Relaxed structures: W2MoO9

In W2MoO9, every W atom was replaced by S, Cr, Te or Re. Each began in the structure of W2MoO9, and the atoms and the lattice relaxed within its symmetry.

W2MoO9 (Cmmm), unstable to distortion according to a learned potential, relaxed in PBEsol (Quantum ESPRESSO):
{"group": "Cmmm", "cell": {"a": 7.384, "b": 12.772, "c": 3.793}, "sites": [["Mo", "2b", 0, 0.5, 0], ["O", "2c", 0, 0.5, 0.5], ["O", "4f", 0.25, 0.25, 0.5], ["O", "4i", 0, 0.2145, 0], ["O", "8p", 0.1774, 0.3926, 0], ["W", "4e", 0.25, 0.25, 0]]}

Te2MoO9 (Cmmm), unstable to distortion according to a learned potential, relaxed in PBEsol (Quantum ESPRESSO) (doubtful):
{"group": "Cmmm", "cell": {"a": 7.281, "b": 12.755, "c": 3.808}, "sites": [["Mo", "2b", 0, 0.5, 0], ["O", "2c", 0, 0.5, 0.5], ["O", "4f", 0.25, 0.25, 0.5], ["O", "4i", 0, 0.1965, 0], ["O", "8p", 0.1839, 0.3957, 0], ["Te", "4e", 0.25, 0.25, 0]]}

Te2MoO9 (Cmmm), held on the lattice of W2MoO9, relaxed in PBEsol (Quantum ESPRESSO):
{"group": "Cmmm", "cell": {"a": 7.384, "b": 12.772, "c": 3.793}, "sites": [["Mo", "2b", 0, 0.5, 0], ["O", "2c", 0, 0.5, 0.5], ["O", "4f", 0.25, 0.25, 0.5], ["O", "4i", 0, 0.1978, 0], ["O", "8p", 0.1824, 0.3957, 0], ["Te", "4e", 0.25, 0.25, 0]]}
